Crystal record: NaInTe2 (I-42d)

This crystal was derived from AgInTe2 (I-42d) by replacing Ag by Na.

Structure relaxed by r2SCAN in our DFT code. Relaxed separately: the hybrid HSE06 (our DFT code), PBEsol (our DFT code) and the machine-learned potential PET-OMat-S.

Computing times, on virtual CPUs of a shared AMD EPYC server
Method | k-points | One run
r2SCAN (our DFT code) | 6×6×6 | 1.9 min on 1 CPU
PBEsol (our DFT code) | 6×6×6 | 61 s on 1 CPU
r2SCAN+D3(BJ) (GPAW) | 6×6×6 | not given
TASK (GPAW) | 6×6×6 | not given
r2SCANh (our DFT code) | 3×3×3 | 66 s on 2 CPUs
HSE06 (our DFT code) | 3×3×3 | 49 s on 2 CPUs
PET-OMat-S | n/a | under 1 s on 1 CPU
One run is the wall time to compute the 8-atom cell from scratch, at fixed geometry with those k-points, plus any analysis of its bands, orbitals and charges, which differs between methods. Semilocal runs correct the energies, forces and stresses of r2SCANh (our DFT code) and HSE06 (our DFT code) for a coarse k-mesh, and a single run's time leaves them out.

The cell's proportions changed by 25% as it relaxed. Spin-orbit coupling is left out of the properties listed below, though the crystal holds Te. The HSE06 k-mesh is coarse, which can put its gap about 0.1 eV off.

data_NaInTe2
_symmetry_space_group_name_H-M 'I-42d'
_symmetry_Int_Tables_number 122
_cell_length_a 7.218
_cell_length_b 7.218
_cell_length_c 11.779
_cell_angle_alpha 90
_cell_angle_beta 90
_cell_angle_gamma 90
loop_
_atom_site_label
_atom_site_fract_x
_atom_site_fract_y
_atom_site_fract_z
Na1 0 0 0
In1 0 0 0.5
Te1 0.25 0.2159 0.375

Na has 4 Te at 3.10 Å; In has 4 Te at 2.80 Å.

At 0 K, r2SCAN finds no imaginary vibration at the zone centre.

Property | r2SCAN | HSE06 | PBEsol | PET-OMat-S
Band gap (eV) | 1.78 | 2.13 | 1.30 | n/a
Formation energy (eV/atom) | −0.753 | −0.726 | −0.525 | −0.606
Volume per atom (Å³) | 38.36 | 38.55 | 37.52 | 39.83
Bulk modulus (GPa) | n/a | n/a | 20 | 21
Harmonic-mean electron mass (m_e) | 0.242 | 0.228 | 0.188 | n/a
Harmonic-mean hole mass (m_e) | 0.47 | 0.46 | 0.39 | n/a

In r2SCAN the gap is direct; the valence edge is mainly Te p; the conduction edge is mainly Na s, In s, Te p and Te s. TASK in the program GPAW disagrees on the harmonic-mean electron mass, giving 0.516 m_e. PBEsol+D3(BJ) in the program VASP has no result, as it relaxes the crystal to another structure.

A sample of this composition has been made, with a cell that fits I4/mcm (quoted by Elbaa et al., 2026).